Relaxed structures: Ru2RhNiAl4

One point defect at a time was put into Ru2RhNiAl4: Al vacancy (next to 6 Al, 2 Rh and 6 Ru); Ni-on-Al antisite (next to 6 Al, 2 Rh and 6 Ru); Rh vacancy. The perfect cell has 32 atoms. Its lattice was held, and the atoms relaxed.

Ru2RhNiAl4 (Pmm2), relaxed in PBEsol (VASP):
{"group": "Pmm2", "cell": {"a": 3.005, "b": 4.127, "c": 8.282}, "sites": [["Al", "1a", 0, 0, 0.5025], ["Al", "1a", 0, 0, 0.9954], ["Al", "1b", 0, 0.5, 0.2491], ["Al", "1b", 0, 0.5, 0.7516], ["Ni", "1d", 0.5, 0.5, 0.4972], ["Rh", "1c", 0.5, 0, 0.2611], ["Ru", "1c", 0.5, 0, 0.7397], ["Ru", "1d", 0.5, 0.5, 0.0036]]}

A neutral Al vacancy (next to 6 Al, 2 Rh and 6 Ru) in Ru2RhNiAl4 (Pmm2), 32-atom cell, relaxed in r2SCAN (VASP):
{"group": "Fmm2", "cell": {"a": 8.265, "b": 12.037, "c": 16.595}, "sites": [["Al", "4a", 0, 0, 0.2467], ["Al", "4a", 0, 0, 0.5026], ["Al", "4a", 0, 0, 0.7499], ["Al", "8b", 0.25, 0.25, 0.1241], ["Al", "8b", 0.25, 0.25, 0.3773], ["Al", "8c", 0, 0.2448, 0.5013], ["Al", "8c", 0, 0.2488, 0.2482], ["Al", "8d", 0.2462, 0, 0.876], ["Al", "8d", 0.2482, 0, 0.1247], ["Ni", "16e", 0.25, 0.1252, 0.7514], ["Rh", "8c", 0, 0.1234, 0.3688], ["Rh", "8c", 0, 0.127, 0.8692], ["Ru", "8c", 0, 0.1243, 0.6306], ["Ru", "8c", 0, 0.1259, 0.1277], ["Ru", "16e", 0.244, 0.1226, 0.9993]]}

A neutral Al vacancy (next to 6 Al, 2 Rh and 6 Ru) in Ru2RhNiAl4 (Pmm2), 32-atom cell, relaxed in PBEsol (VASP):
{"group": "Fmm2", "cell": {"a": 8.253, "b": 12.02, "c": 16.563}, "sites": [["Al", "4a", 0, 0, 0.2467], ["Al", "4a", 0, 0, 0.5022], ["Al", "4a", 0, 0, 0.7499], ["Al", "8b", 0.25, 0.25, 0.1243], ["Al", "8b", 0.25, 0.25, 0.3772], ["Al", "8c", 0, 0.2451, 0.501], ["Al", "8c", 0, 0.2488, 0.2483], ["Al", "8d", 0.2457, 0, 0.8762], ["Al", "8d", 0.248, 0, 0.1249], ["Ni", "16e", 0.2499, 0.1252, 0.7513], ["Rh", "8c", 0, 0.1233, 0.369], ["Rh", "8c", 0, 0.127, 0.8696], ["Ru", "8c", 0, 0.1243, 0.6303], ["Ru", "8c", 0, 0.1258, 0.1271], ["Ru", "16e", 0.2435, 0.1224, 0.9995]]}

A neutral Ni-on-Al antisite (next to 6 Al, 2 Rh and 6 Ru) in Ru2RhNiAl4 (Pmm2), 32-atom cell, relaxed in r2SCAN (VASP):
{"group": "Fmm2", "cell": {"a": 8.265, "b": 12.037, "c": 16.595}, "sites": [["Al", "4a", 0, 0, 0.2484], ["Al", "4a", 0, 0, 0.5026], ["Al", "4a", 0, 0, 0.7491], ["Al", "8b", 0.25, 0.25, 0.1244], ["Al", "8b", 0.25, 0.25, 0.3762], ["Al", "8c", 0, 0.2493, 0.2485], ["Al", "8c", 0, 0.2499, 0.502], ["Al", "8d", 0.247, 0, 0.8761], ["Al", "8d", 0.2497, 0, 0.1242], ["Ni", "4a", 0, 0, 0.0005], ["Ni", "16e", 0.2497, 0.1249, 0.2514], ["Rh", "8c", 0, 0.1241, 0.3696], ["Rh", "8c", 0, 0.1265, 0.8697], ["Ru", "8c", 0, 0.1241, 0.1283], ["Ru", "8c", 0, 0.1251, 0.6301], ["Ru", "16e", 0.247, 0.124, 0.9988]]}

A neutral Ni-on-Al antisite (next to 6 Al, 2 Rh and 6 Ru) in Ru2RhNiAl4 (Pmm2), 32-atom cell, relaxed in PBEsol (VASP):
{"group": "Fmm2", "cell": {"a": 8.253, "b": 12.02, "c": 16.563}, "sites": [["Al", "4a", 0, 0, 0.2484], ["Al", "4a", 0, 0, 0.5023], ["Al", "4a", 0, 0, 0.7491], ["Al", "8b", 0.25, 0.25, 0.1245], ["Al", "8b", 0.25, 0.25, 0.3761], ["Al", "8c", 0, 0.2493, 0.2486], ["Al", "8c", 0, 0.2499, 0.0018], ["Al", "8d", 0.2466, 0, 0.8763], ["Al", "8d", 0.2494, 0, 0.1242], ["Ni", "4a", 0, 0, 0.0004], ["Ni", "16e", 0.2497, 0.1248, 0.2514], ["Rh", "8c", 0, 0.1241, 0.3698], ["Rh", "8c", 0, 0.1265, 0.87], ["Ru", "8c", 0, 0.124, 0.128], ["Ru", "8c", 0, 0.1251, 0.6298], ["Ru", "16e", 0.2468, 0.1239, 0.999]]}

A neutral Rh vacancy in Ru2RhNiAl4 (Pmm2), 32-atom cell, relaxed in r2SCAN (VASP):
{"group": "Fmm2", "cell": {"a": 8.265, "b": 12.037, "c": 16.595}, "sites": [["Al", "8c", 0, 0.1223, 0.3775], ["Al", "8c", 0, 0.1237, 0.8731], ["Al", "8c", 0, 0.1251, 0.1276], ["Al", "8c", 0, 0.1258, 0.6258], ["Al", "16e", 0.2434, 0.1216, 0.4997], ["Al", "16e", 0.2496, 0.1264, 0.7495], ["Ni", "8b", 0.25, 0.25, 0.3777], ["Ni", "8d", 0.2475, 0, 0.8752], ["Rh", "4a", 0, 0, 0.9944], ["Rh", "8c", 0, 0.2479, 0.9938], ["Ru", "4a", 0, 0, 0.2584], ["Ru", "4a", 0, 0, 0.7524], ["Ru", "8b", 0.25, 0.25, 0.1215], ["Ru", "8c", 0, 0.2493, 0.2557], ["Ru", "8d", 0.2491, 0, 0.1238]]}

A neutral Rh vacancy in Ru2RhNiAl4 (Pmm2), 32-atom cell, relaxed in PBEsol (VASP):
{"group": "Fmm2", "cell": {"a": 8.253, "b": 12.02, "c": 16.563}, "sites": [["Al", "8c", 0, 0.1223, 0.3777], ["Al", "8c", 0, 0.1237, 0.8731], ["Al", "8c", 0, 0.1252, 0.1274], ["Al", "8c", 0, 0.1254, 0.6251], ["Al", "16e", 0.2429, 0.1213, 0.4997], ["Al", "16e", 0.2496, 0.1265, 0.7497], ["Ni", "8b", 0.25, 0.25, 0.3778], ["Ni", "8d", 0.2473, 0, 0.875], ["Rh", "4a", 0, 0, 0.9947], ["Rh", "8c", 0, 0.2474, 0.994], ["Ru", "4a", 0, 0, 0.2583], ["Ru", "4a", 0, 0, 0.752], ["Ru", "8b", 0.25, 0.25, 0.1215], ["Ru", "8c", 0, 0.2494, 0.2555], ["Ru", "8d", 0.2487, 0, 0.1242]]}
